Relaxed structures: Fe2Co2Ni

Biaxial strain was applied to Fe2Co2Ni in the (0001) plane. Positive strain is tensile. The atoms and the rest of the lattice relaxed, so that the only stress is the imposed one.

Fe2Co2Ni (R3m), -1.2% biaxial strain in the (0001) plane, spin-polarized, relaxed in PBEsol (VASP) (doubtful):
{"group": "R3m", "cell": {"a": 2.436, "c": 30.695}, "sites": [["Co", "3a", 0, 0, 0.2007], ["Co", "3a", 0, 0, 0.5982], ["Fe", "3a", 0, 0, 0.4014], ["Fe", "3a", 0, 0, 0.9986], ["Ni", "3a", 0, 0, 0.801]]}
